Relaxed structures: Pd4Ni

In Pd4Ni, a fraction x of the Pd atoms was replaced by Ag. Every composition used one cell of 10 atoms with 8 of these sites, and the atoms and the lattice relaxed.

Pd4Ni (C2/m), spin-polarized, relaxed in PBEsol (our DFT code):
{"group": "C2/m", "cell": {"a": 4.697, "b": 2.716, "c": 10.978, "beta": 98.09}, "sites": [["Ni", "2a", 0, 0, 0], ["Pd", "4i", 0.1043, 0.5, 0.8139], ["Pd", "4i", 0.2014, 0, 0.6045]]}

Pd4Ni (C2/m), spin-polarized, relaxed in SOGGA (VASP):
{"group": "C2/m", "cell": {"a": 4.674, "b": 2.704, "c": 10.939, "beta": 98.07}, "sites": [["Ni", "2a", 0, 0, 0], ["Pd", "4i", 0.1042, 0.5, 0.8134], ["Pd", "4i", 0.2014, 0, 0.6044]]}

Pd4Ni (C2/m), spin-polarized, relaxed in HSE06 (our DFT code):
{"group": "C2/m", "cell": {"a": 4.756, "b": 2.751, "c": 11.153, "beta": 98.08}, "sites": [["Ni", "2a", 0, 0, 0], ["Pd", "4i", 0.1065, 0.5, 0.815], ["Pd", "4i", 0.2031, 0, 0.6044]]}

Ag3Pd5Ni2 (Pm), spin-polarized, relaxed in HSE06 (our DFT code) (doubtful):
{"group": "Pm", "cell": {"a": 4.831, "b": 2.799, "c": 11.347, "beta": 96.95}, "sites": [["Ag", "1b", 0.096, 0.5, 0.8068], ["Ag", "1b", 0.3066, 0.5, 0.397], ["Ag", "1b", 0.8999, 0.5, 0.194], ["Ni", "1a", 0.995, 0, 0.9998], ["Ni", "1b", 0.4975, 0.5, 0.9977], ["Pd", "1a", 0.2029, 0, 0.6032], ["Pd", "1a", 0.3995, 0, 0.1806], ["Pd", "1a", 0.5987, 0, 0.8153], ["Pd", "1a", 0.8032, 0, 0.4005], ["Pd", "1b", 0.7007, 0.5, 0.6051]]}

Ag2Pd2Ni (P2/m), spin-polarized, relaxed in SOGGA (VASP):
{"group": "P2/m", "cell": {"a": 4.772, "b": 2.732, "c": 11.173, "beta": 98.66}, "sites": [["Ag", "2m", 0.2008, 0, 0.6052], ["Ag", "2m", 0.3956, 0, 0.1895], ["Ni", "1a", 0, 0, 0], ["Ni", "1e", 0.5, 0.5, 0], ["Pd", "2n", 0.1041, 0.5, 0.817], ["Pd", "2n", 0.298, 0.5, 0.3968]]}

Ag2Pd2Ni (P2/m), spin-polarized, relaxed in r2SCAN (our DFT code) (doubtful):
{"group": "P2/m", "cell": {"a": 4.815, "b": 2.798, "c": 11.31, "beta": 97.49}, "sites": [["Ag", "2m", 0.2026, 0, 0.6054], ["Ag", "2m", 0.3922, 0, 0.1899], ["Ni", "1a", 0, 0, 0], ["Ni", "1e", 0.5, 0.5, 0], ["Pd", "2n", 0.1086, 0.5, 0.82], ["Pd", "2n", 0.2955, 0.5, 0.3966]]}

Ag2Pd2Ni (P2/m), spin-polarized, relaxed in HSE06 (our DFT code) (doubtful):
{"group": "P2/m", "cell": {"a": 4.823, "b": 2.847, "c": 11.367, "beta": 96.72}, "sites": [["Ag", "2m", 0.2032, 0, 0.6041], ["Ag", "2m", 0.3906, 0, 0.191], ["Ni", "1a", 0, 0, 0], ["Ni", "1e", 0.5, 0.5, 0], ["Pd", "2n", 0.1093, 0.5, 0.8154], ["Pd", "2n", 0.2961, 0.5, 0.3972]]}

Ag3PdNi (P2/m), spin-polarized, relaxed in HSE06 (our DFT code) (doubtful):
{"group": "P2/m", "cell": {"a": 4.898, "b": 2.873, "c": 11.518, "beta": 96.65}, "sites": [["Ag", "2m", 0.2038, 0, 0.599], ["Ag", "2m", 0.398, 0, 0.1926], ["Ag", "2n", 0.1019, 0.5, 0.8093], ["Ni", "1a", 0, 0, 0], ["Ni", "1e", 0.5, 0.5, 0], ["Pd", "2n", 0.2972, 0.5, 0.3955]]}

Ag4Ni (C2/m), spin-polarized, relaxed in PBEsol (our DFT code):
{"group": "C2/m", "cell": {"a": 4.857, "b": 2.801, "c": 11.447, "beta": 98.33}, "sites": [["Ag", "4i", 0.1042, 0.5, 0.8155], ["Ag", "4i", 0.2017, 0, 0.6053], ["Ni", "2a", 0, 0, 0]]}

Ag4Ni (C2/m), spin-polarized, relaxed in SOGGA (VASP):
{"group": "C2/m", "cell": {"a": 4.833, "b": 2.787, "c": 11.392, "beta": 98.3}, "sites": [["Ag", "4i", 0.1042, 0.5, 0.815], ["Ag", "4i", 0.2017, 0, 0.6051], ["Ni", "2a", 0, 0, 0]]}

Ag4Ni (C2/m), spin-polarized, relaxed in r2SCAN (our DFT code) (doubtful):
{"group": "C2/m", "cell": {"a": 4.909, "b": 2.829, "c": 11.592, "beta": 98.47}, "sites": [["Ag", "4i", 0.1042, 0.5, 0.8162], ["Ag", "4i", 0.2016, 0, 0.6055], ["Ni", "2a", 0, 0, 0]]}

Ag4Ni (C2/m), spin-polarized, relaxed in HSE06 (our DFT code) (doubtful):
{"group": "C2/m", "cell": {"a": 4.982, "b": 2.909, "c": 11.668, "beta": 98.13}, "sites": [["Ag", "4i", 0.1011, 0.5, 0.8129], ["Ag", "4i", 0.2004, 0, 0.6042], ["Ni", "2a", 0, 0, 0]]}
